Computed properties of SrNiOTe (Cmcm)

This crystal was modelled from SrCuOS (Cmcm; itself made from SrCuO2 by substitution) by replacing S by Te, then replacing Cu by Ni.

PBEsol: plane-wave DFT (our DFT code), gave the structure
r2SCAN: meta-GGA DFT (our DFT code), at the PBEsol geometry

Computing times, on virtual CPUs of a shared Intel Xeon (Granite Rapids) server
Method | k-points | One run
PBEsol (our DFT code) | 9×7×9 | 63 s on 1 CPU
r2SCAN (our DFT code) | 9×7×9 | 3 min on 1 CPU
HSE06 (our DFT code) | 5×4×5 | 3.4 min on 4 CPUs
One run is the wall time to compute the 8-atom cell from scratch, at fixed geometry with those k-points, plus any analysis of its bands, orbitals and charges, which differs between methods.

The cell's proportions changed by 44% as it relaxed. A machine-learned potential finds that this structure, once disturbed, distorts and gains at least 133 meV per atom. The density of states is a broadened average over interpolated bands, and can be 20% or more from the value at the Fermi level itself. The properties listed below are for a state with no moment on Ni.

Method | Formation energy (eV/atom) | Volume per atom (Å³) | Density of states at E_F (states/eV per atom) | Highest phonon at Γ (cm⁻¹)
PBEsol | −1.149 | 20.66 | 0.43 | 514
r2SCAN | n/a | n/a | 0.33 | n/a

It has no band gap in PBEsol, and the states at the Fermi level are mainly Ni d and Te p. With 12×10×12 k-points in place of 9×7×9, PBEsol gives a density of states at E_F of 0.37 states/eV per atom. Local-orbital PBE in the program CP2K disagrees on the volume per atom, giving 23.33 Å³. The machine-learned potential MACE-MPA-0 has no result, as it relaxes the crystal to another structure.

At 0 K, PBEsol finds no imaginary vibration at the zone centre.

The crystal is orthorhombic (Cmcm). Its primitive cell in POSCAR format:
SrNiOTe
1.0
4.4493 0 0
0 0 3.863
2.2246 -9.6152 0
O Te Ni Sr
2 2 2 2
Direct
0.9572 0.25 0.0856
0.0428 0.75 0.9144
0.8137 0.75 0.3725
0.1863 0.25 0.6275
0.0564 0.25 0.8873
0.9436 0.75 0.1127
0.6103 0.75 0.7794
0.3897 0.25 0.2206